Relaxed structures: KNbSe2

In strained KNbSe2, one Se atom in 16 was replaced by As or Br. All runs used one cell of 32 atoms, in which the atoms and the lattice normal to the strained plane relaxed.

KNbSe2 (P63/mmc), under -2% of biaxial strain in the (0001) plane, relaxed in PBE (VASP):
{"group": "P6_3/mmc", "cell": {"a": 3.553, "c": 16.509}, "sites": [["K", "2a", 0, 0, 0], ["Nb", "2b", 0, 0, 0.25], ["Se", "4f", "1/3", "2/3", 0.6503]]}

As substituting for Se in KNbSe2 (P63/mmc), under -2% of biaxial strain in the (0001) plane, 1 in 16, relaxed in PBE (VASP):
{"group": "P3m1", "cell": {"a": 7.105, "c": 16.543}, "sites": [["As", "1a", 0, 0, 0.6493], ["K", "1c", "2/3", "1/3", 0.5009], ["K", "1c", "2/3", "1/3", 0.9996], ["K", "3d", 0.167, 0.3339, 0], ["K", "3d", 0.1671, 0.3342, 0.5003], ["Nb", "1c", "2/3", "1/3", 0.2495], ["Nb", "1c", "2/3", "1/3", 0.7503], ["Nb", "3d", 0.1643, 0.3285, 0.7503], ["Nb", "3d", 0.1666, 0.3332, 0.2495], ["Se", "1a", 0, 0, 0.851], ["Se", "1b", "1/3", "2/3", 0.1502], ["Se", "1b", "1/3", "2/3", 0.3488], ["Se", "3d", 0.001, 0.5005, 0.6511], ["Se", "3d", 0.3333, 0.1667, 0.1501], ["Se", "3d", 0.3337, 0.1668, 0.349], ["Se", "3d", 0.5002, 0.0005, 0.8498]]}

Br substituting for Se in KNbSe2 (P63/mmc), under -2% of biaxial strain in the (0001) plane, 1 in 16, relaxed in PBE (VASP):
{"group": "P3m1", "cell": {"a": 7.105, "c": 16.659}, "sites": [["Br", "1a", 0, 0, 0.6469], ["K", "1c", "2/3", "1/3", 0.0028], ["K", "1c", "2/3", "1/3", 0.4986], ["K", "3d", 0.166, 0.3321, 0.0019], ["K", "3d", 0.1686, 0.3373, 0.4956], ["Nb", "1c", "2/3", "1/3", 0.2496], ["Nb", "1c", "2/3", "1/3", 0.7513], ["Nb", "3d", 0.1665, 0.3331, 0.2496], ["Nb", "3d", 0.1704, 0.3408, 0.7523], ["Se", "1a", 0, 0, 0.8484], ["Se", "1b", "1/3", "2/3", 0.1506], ["Se", "1b", "1/3", "2/3", 0.3481], ["Se", "3d", 0.0002, 0.5001, 0.8515], ["Se", "3d", 0.3333, 0.1666, 0.1507], ["Se", "3d", 0.3334, 0.1667, 0.3486], ["Se", "3d", 0.5002, 0.0004, 0.651]]}
